Relaxed structures: Fe3Ga

Biaxial strain was applied to Fe3Ga in the (0001) plane. Positive strain is tensile. The atoms and the rest of the lattice relaxed, so that the only stress is the imposed one.

Fe3Ga (P63/mmc), spin-polarized, relaxed in GAM (VASP):
{"group": "P6_3/mmc", "cell": {"a": 5.236, "c": 4.261}, "sites": [["Fe", "6h", 0.1621, 0.3242, 0.25], ["Ga", "2d", "1/3", "2/3", 0.75]]}

Fe3Ga (P63/mmc), -1.5% biaxial strain in the (0001) plane, spin-polarized, relaxed in PBEsol (VASP):
{"group": "P6_3/mmc", "cell": {"a": 5.017, "c": 4.147}, "sites": [["Fe", "6h", 0.1606, 0.3212, 0.25], ["Ga", "2d", "1/3", "2/3", 0.75]]}

Fe3Ga (P63/mmc), -1.5% biaxial strain in the (0001) plane, spin-polarized, relaxed in GAM (VASP):
{"group": "P6_3/mmc", "cell": {"a": 5.157, "c": 4.284}, "sites": [["Fe", "6h", 0.1622, 0.3245, 0.25], ["Ga", "2d", "1/3", "2/3", 0.75]]}

Fe3Ga (P63/mmc), +1.5% biaxial strain in the (0001) plane, spin-polarized, relaxed in PBEsol (VASP):
{"group": "P6_3/mmc", "cell": {"a": 5.17, "c": 4.076}, "sites": [["Fe", "6h", 0.1592, 0.3183, 0.25], ["Ga", "2d", "1/3", "2/3", 0.75]]}

Fe3Ga (P63/mmc), +1.5% biaxial strain in the (0001) plane, spin-polarized, relaxed in GAM (VASP):
{"group": "P6_3/mmc", "cell": {"a": 5.314, "c": 4.239}, "sites": [["Fe", "6h", 0.162, 0.3241, 0.25], ["Ga", "2d", "1/3", "2/3", 0.75]]}

Fe3Ga (P63/mmc), +3% biaxial strain in the (0001) plane, spin-polarized, relaxed in PBEsol (VASP):
{"group": "P6_3/mmc", "cell": {"a": 5.247, "c": 4.032}, "sites": [["Fe", "6h", 0.1583, 0.3166, 0.25], ["Ga", "2d", "1/3", "2/3", 0.75]]}

Fe3Ga (P63/mmc), +3% biaxial strain in the (0001) plane, spin-polarized, relaxed in GAM (VASP) (doubtful):
{"group": "P6_3/mmc", "cell": {"a": 5.393, "c": 4.218}, "sites": [["Fe", "6h", 0.1619, 0.3237, 0.25], ["Ga", "2d", "1/3", "2/3", 0.75]]}

Fe3Ga (P63/mmc), +3% biaxial strain in the (0001) plane, other dimensions held, spin-polarized, relaxed in PBEsol (VASP):
{"group": "P6_3/mmc", "cell": {"a": 5.247, "c": 4.113}, "sites": [["Fe", "6h", 0.1582, 0.3164, 0.25], ["Ga", "2d", "1/3", "2/3", 0.75]]}

Fe3Ga (P63/mmc), +3% biaxial strain in the (0001) plane, other dimensions held, spin-polarized, relaxed in GAM (VASP):
{"group": "P6_3/mmc", "cell": {"a": 5.393, "c": 4.261}, "sites": [["Fe", "6h", 0.1618, 0.3236, 0.25], ["Ga", "2d", "1/3", "2/3", 0.75]]}
